Relaxed structures: Ga8PAs4Sb3

One point defect at a time was put into Ga8PAs4Sb3: Sb-on-As antisite (site 2 of 4); P-on-Sb antisite (site 1 of 3). The perfect cell has 32 atoms. Its lattice was held, and the atoms relaxed.

Ga8PAs4Sb3 (Cm), relaxed in HSE06:
{"group": "Cm", "cell": {"a": 26.969, "b": 4.124, "c": 7.139, "beta": 95.05}, "sites": [["As", "2a", 0.0301, 0, 0.3553], ["As", "2a", 0.2792, 0, 0.0904], ["As", "2a", 0.2815, 0.5, 0.5938], ["As", "2a", 0.4026, 0, 0.4634], ["Ga", "2a", 0.0047, 0, 0.0184], ["Ga", "2a", 0.1229, 0, 0.3982], ["Ga", "2a", 0.1315, 0.5, 0.8546], ["Ga", "2a", 0.2496, 0, 0.7442], ["Ga", "2a", 0.2528, 0.5, 0.2534], ["Ga", "2a", 0.3705, 0, 0.1309], ["Ga", "2a", 0.3736, 0.5, 0.615], ["Ga", "2a", 0.4948, 0, 0.4867], ["P", "2a", 0.1599, 0, 0.7164], ["Sb", "2a", 0.034, 0.5, 0.8369], ["Sb", "2a", 0.1554, 0.5, 0.2215], ["Sb", "2a", 0.407, 0.5, 0.971]]}

Ga8PAs4Sb3 (Cm), relaxed in PBEsol:
{"group": "Cm", "cell": {"a": 26.84, "b": 4.107, "c": 7.107, "beta": 95.02}, "sites": [["As", "2a", 0.0978, 0.5, 0.5376], ["As", "2a", 0.2185, 0, 0.406], ["As", "2a", 0.2212, 0.5, 0.9102], ["As", "2a", 0.4699, 0.5, 0.643], ["Ga", "2a", 0.0057, 0.5, 0.5136], ["Ga", "2a", 0.1265, 0, 0.3852], ["Ga", "2a", 0.13, 0.5, 0.8698], ["Ga", "2a", 0.2471, 0, 0.7463], ["Ga", "2a", 0.2503, 0.5, 0.2562], ["Ga", "2a", 0.3682, 0, 0.1462], ["Ga", "2a", 0.3771, 0.5, 0.6006], ["Ga", "2a", 0.4949, 0.5, 0.9799], ["P", "2a", 0.3399, 0.5, 0.2836], ["Sb", "2a", 0.0927, 0, 0.0294], ["Sb", "2a", 0.3448, 0, 0.7786], ["Sb", "2a", 0.4659, 0, 0.1638]]}

A neutral Sb-on-As antisite (site 2 of 4) in Ga8PAs4Sb3 (Cm), 32-atom cell, relaxed in HSE06:
32
Lattice="-0.6278 -4.1236 7.1112 0.6278 -4.1236 -7.1112 13.4846 2.0618 -0.0011" pbc="T T T"
Ga 7.232 -2.063 -5.287
P 9.621 -2.065 -5.093
Ga 3.803 -4.131 -4.374
As 6.27 -4.126 -4.225
Ga 0.454 -6.178 -3.465
Ga 0.436 -2.069 -3.483
As 2.895 -2.065 -3.329
Ga 10.414 -2.063 -2.83
As 12.891 -2.063 -2.53
Ga 6.868 -4.207 -1.847
Sb 9.458 -4.143 -1.582
Sb 9.465 0.02 -1.579
Ga 3.433 -2.062 -0.952
Ga 3.581 -6.185 -0.936
As 6.016 -6.186 -0.641
Sb 6.007 -2.062 -0.639
Ga 13.341 -2.075 -0.13
Sb 2.455 -4.146 0.211
Sb 2.464 0.023 0.216
Ga 9.817 -4.121 1.035
Ga 9.846 -0.002 1.037
Sb 12.422 -4.123 1.158
Sb 12.466 0 1.158
Ga 6.629 -2.06 1.913
P 9.019 -2.059 2.05
Ga 3.168 -4.117 2.736
As 5.641 -4.121 2.886
As 2.295 -2.059 3.814
Ga 9.863 -2.061 4.288
As 12.313 -2.061 4.588
Ga 6.244 -4.041 5.266
Ga 12.726 -2.048 6.99

A neutral Sb-on-As antisite (site 2 of 4) in Ga8PAs4Sb3 (Cm), 32-atom cell, relaxed in PBEsol:
32
Lattice="-0.6232 -4.1073 7.08 0.6232 -4.1073 -7.08 13.42 2.0537 0.0018" pbc="T T T"
Ga 7.194 -2.055 -5.26
P 9.569 -2.057 -5.068
Ga 3.783 -4.115 -4.355
As 6.236 -4.108 -4.207
Ga 0.445 -2.062 -3.468
Ga 0.463 -6.152 -3.449
As 2.89 -2.057 -3.311
Ga 10.364 -2.055 -2.822
As 12.829 -2.054 -2.527
Ga 6.838 -4.192 -1.84
Sb 9.421 -4.128 -1.572
Sb 9.428 0.021 -1.568
Ga 3.569 -6.161 -0.925
Ga 3.417 -2.055 -0.941
As 5.994 -6.161 -0.633
Sb 5.985 -2.054 -0.632
Ga 13.263 -2.068 -0.136
Sb 2.432 -4.132 0.211
Sb 2.442 0.024 0.216
Ga 9.759 -4.104 1.039
Ga 9.792 -0.002 1.041
Sb 12.355 -4.107 1.158
Sb 12.403 -0.001 1.159
Ga 6.596 -2.051 1.912
P 8.971 -2.049 2.046
Ga 3.151 -4.1 2.724
As 5.612 -4.105 2.873
As 2.294 -2.05 3.803
Ga 9.825 -2.053 4.265
As 12.262 -2.053 4.56
Ga 6.218 -4.024 5.242
Ga 12.652 -2.039 6.955

A neutral Sb-on-As antisite (site 2 of 4) in Ga8PAs4Sb3 (Cm), 32-atom cell, relaxed in r2SCAN:
32
Lattice="-0.6259 -4.1165 7.0973 0.6259 -4.1165 -7.0973 13.4562 2.0583 -0.0001" pbc="T T T"
Ga 7.213 -2.06 -5.275
P 9.597 -2.061 -5.08
Ga 3.794 -4.124 -4.363
As 6.254 -4.119 -4.216
Ga 0.456 -6.167 -3.458
Ga 0.438 -2.066 -3.477
As 2.89 -2.062 -3.321
Ga 10.394 -2.059 -2.825
As 12.866 -2.059 -2.526
Ga 6.854 -4.201 -1.844
Sb 9.44 -4.137 -1.578
Sb 9.447 0.02 -1.575
Ga 3.425 -2.059 -0.951
Ga 3.575 -6.174 -0.933
As 6.003 -6.175 -0.641
Sb 5.995 -2.059 -0.638
Ga 13.311 -2.072 -0.132
Sb 2.449 -4.139 0.211
Sb 2.459 0.022 0.216
Ga 9.792 -4.114 1.036
Ga 9.822 -0.002 1.038
Sb 12.394 -4.117 1.155
Sb 12.439 0 1.156
Ga 6.613 -2.056 1.912
P 8.997 -2.055 2.05
Ga 3.161 -4.109 2.733
As 5.628 -4.113 2.881
As 2.293 -2.055 3.81
Ga 9.847 -2.057 4.279
As 12.291 -2.057 4.578
Ga 6.231 -4.033 5.255
Ga 12.698 -2.044 6.975

A neutral P-on-Sb antisite (site 1 of 3) in Ga8PAs4Sb3 (Cm), 32-atom cell, relaxed in HSE06:
32
Lattice="-0.6278 -4.1236 7.1112 0.6278 -4.1236 -7.1112 13.4846 2.0618 -0.0011" pbc="T T T"
Ga 7.217 -2.062 -5.3
P 9.624 -2.063 -5.098
Ga 3.759 -4.125 -4.513
As 6.236 -4.127 -4.257
Ga 0.444 -6.199 -3.466
Ga 0.434 -2.048 -3.468
As 2.909 -2.062 -3.299
Ga 10.409 -2.07 -2.829
As 12.89 -2.066 -2.533
Ga 6.729 -4.125 -1.806
Sb 9.363 -4.122 -1.581
Sb 9.427 -0.003 -1.573
Ga 3.491 -6.301 -0.87
Ga 3.496 -1.947 -0.868
As 5.95 -6.212 -0.638
As 5.96 -2.036 -0.632
Ga 13.362 -2.061 -0.134
Sb 2.482 -4.124 0.2
P 2.535 0 0.206
Ga 9.87 -4.141 1.015
Ga 9.883 0.018 1.026
Sb 12.509 -4.152 1.137
Sb 12.519 0.029 1.144
Ga 6.625 -2.061 1.818
P 9.052 -2.061 2.028
Ga 3.15 -4.122 2.733
As 5.635 -4.12 2.88
As 2.283 -2.061 3.813
Ga 9.814 -2.054 4.32
As 12.314 -2.058 4.645
Ga 6.191 -4.123 5.305
Ga -0.497 -4.123 7.024

A neutral P-on-Sb antisite (site 1 of 3) in Ga8PAs4Sb3 (Cm), 32-atom cell, relaxed in PBEsol:
32
Lattice="-0.6232 -4.1073 7.08 0.6232 -4.1073 -7.08 13.42 2.0537 0.0018" pbc="T T T"
Ga 7.178 -2.054 -5.273
P 9.57 -2.054 -5.074
Ga 3.739 -4.109 -4.497
As 6.204 -4.111 -4.239
Ga 0.443 -2.04 -3.451
Ga 0.454 -6.175 -3.449
As 2.904 -2.055 -3.278
Ga 10.36 -2.064 -2.823
As 12.827 -2.059 -2.529
Ga 6.684 -4.108 -1.799
Sb 9.313 -4.105 -1.571
Sb 9.384 -0.004 -1.563
Ga 3.478 -6.28 -0.861
Ga 3.485 -1.935 -0.858
As 5.925 -6.188 -0.63
As 5.937 -2.027 -0.623
Ga 13.288 -2.054 -0.141
Sb 2.463 -4.107 0.198
P 2.52 0 0.206
Ga 9.815 -4.125 1.017
Ga 9.828 0.019 1.03
Sb 12.446 -4.14 1.138
Sb 12.456 0.032 1.145
Ga 6.596 -2.053 1.814
P 9.01 -2.053 2.024
Ga 3.134 -4.105 2.721
As 5.607 -4.103 2.866
As 2.283 -2.051 3.802
Ga 9.773 -2.044 4.299
As 12.257 -2.049 4.623
Ga 6.158 -4.106 5.28
Ga -0.488 -4.108 6.984

A neutral P-on-Sb antisite (site 1 of 3) in Ga8PAs4Sb3 (Cm), 32-atom cell, relaxed in r2SCAN:
32
Lattice="-0.6259 -4.1165 7.0973 0.6259 -4.1165 -7.0973 13.4562 2.0583 -0.0001" pbc="T T T"
Ga 7.2 -2.058 -5.289
P 9.6 -2.059 -5.085
Ga 3.75 -4.118 -4.504
As 6.221 -4.12 -4.248
Ga 0.446 -6.188 -3.459
Ga 0.435 -2.045 -3.462
As 2.905 -2.057 -3.29
Ga 10.389 -2.067 -2.824
As 12.865 -2.063 -2.529
Ga 6.713 -4.118 -1.803
Sb 9.344 -4.115 -1.577
Sb 9.409 -0.003 -1.569
Ga 3.485 -6.291 -0.867
Ga 3.49 -1.942 -0.865
As 5.937 -6.202 -0.636
As 5.948 -2.032 -0.631
Ga 13.331 -2.058 -0.136
Sb 2.477 -4.117 0.2
P 2.529 0 0.204
Ga 9.846 -4.134 1.017
Ga 9.859 0.018 1.028
Sb 12.483 -4.145 1.134
Sb 12.492 0.028 1.141
Ga 6.609 -2.058 1.815
P 9.031 -2.057 2.027
Ga 3.143 -4.114 2.729
As 5.622 -4.113 2.875
As 2.281 -2.058 3.807
Ga 9.797 -2.05 4.312
As 12.292 -2.054 4.635
Ga 6.178 -4.115 5.294
Ga -0.495 -4.117 7.007
